Relaxed structures: SiO2

The crystal structure of SiO2 was changed from I4/mmm to anatase or P41212. The composition was held, and the atoms and the lattice relaxed within each structure's symmetry.

SiO2 (I4/mmm), unstable to distortion according to a learned potential, relaxed in PBEsol (GPAW):
{"group": "I4/mmm", "cell": {"a": 9.022, "c": 5.282}, "sites": [["O", "8f", 0.25, 0.25, 0.25], ["O", "8i", 0, 0.2099, 0], ["Si", "8h", 0.1769, 0.1769, 0]]}
